Relaxed structures: SiGe3N4O2

A uniaxial stress strained SiGe3N4O2 along [010]. Positive strain is tensile. Indices refer to the conventional cell of the ordered crystal (P1). The atoms and the rest of the lattice relaxed, so that the only stress is the imposed one.

SiGe3N4O2 (P1), -1.6% uniaxial strain along [010], relaxed in PBE (VASP):
10
Lattice="0.009 -5.1068 0.021 5.3873 0.0014 0.0097 2.4212 -0.0195 4.9378" pbc="T T T"
Si 1.82 -1.169 0.116
N 1.996 -4.57 0.384
O 4.613 -4.059 1.266
Ge 0.926 -3.714 1.617
N 1.356 -1.921 1.622
N 6.634 -4.457 3.287
Ge 6.912 -1.159 3.307
O 3.14 -1.58 3.907
N 5.731 -1.911 4.515
Ge 5.963 -3.712 4.832

SiGe3N4O2 (P1), -0.8% uniaxial strain along [010], relaxed in PBE (VASP):
10
Lattice="0.011 -5.1071 0.0168 5.4311 -0.0007 0.0043 2.4359 -0.0164 4.9191" pbc="T T T"
Si 1.838 -1.17 0.107
N 2.021 -4.573 0.382
O 4.663 -4.059 1.251
Ge 0.936 -3.711 1.601
N 1.374 -1.919 1.614
N 6.679 -4.458 3.266
Ge 6.962 -1.159 3.294
O 3.152 -1.573 3.894
N 5.765 -1.914 4.489
Ge 6.007 -3.713 4.811

SiGe3N4O2 (P1), +0.8% uniaxial strain along [010], relaxed in PBE (VASP):
10
Lattice="0.0103 -5.0998 0.0168 5.5187 0.0001 -0.0046 2.4672 -0.0162 4.8854" pbc="T T T"
Si 1.87 -1.169 0.096
N 2.066 -4.567 0.382
O 4.757 -4.046 1.224
Ge 0.948 -3.708 1.58
N 1.405 -1.921 1.602
N 6.768 -4.454 3.238
Ge 7.067 -1.159 3.274
O 3.181 -1.559 3.877
N 5.835 -1.912 4.442
Ge 6.089 -3.708 4.781

SiGe3N4O2 (P1), +1.6% uniaxial strain along [010], relaxed in PBE (VASP):
10
Lattice="0.0098 -5.0959 0.0167 5.5625 0.0008 -0.0085 2.4833 -0.0157 4.8681" pbc="T T T"
Si 1.886 -1.169 0.091
N 2.088 -4.563 0.382
O 4.803 -4.04 1.212
Ge 0.954 -3.706 1.569
N 1.42 -1.922 1.596
N 6.812 -4.451 3.224
Ge 7.121 -1.158 3.264
O 3.197 -1.551 3.867
N 5.872 -1.91 4.421
Ge 6.131 -3.706 4.766

SiGe3N4O2 (P1), +1.6% uniaxial strain along [010], other dimensions held, relaxed in PBE (VASP):
10
Lattice="0.0107 -5.1038 0.0175 5.5625 -0.0002 -0.0005 2.4904 -0.0169 4.9031" pbc="T T T"
Si 1.885 -1.172 0.101
N 2.096 -4.574 0.396
O 4.811 -4.038 1.209
Ge 0.961 -3.713 1.582
N 1.435 -1.928 1.613
N 6.806 -4.464 3.249
Ge 7.124 -1.163 3.294
O 3.194 -1.547 3.917
N 5.872 -1.919 4.449
Ge 6.141 -3.714 4.799
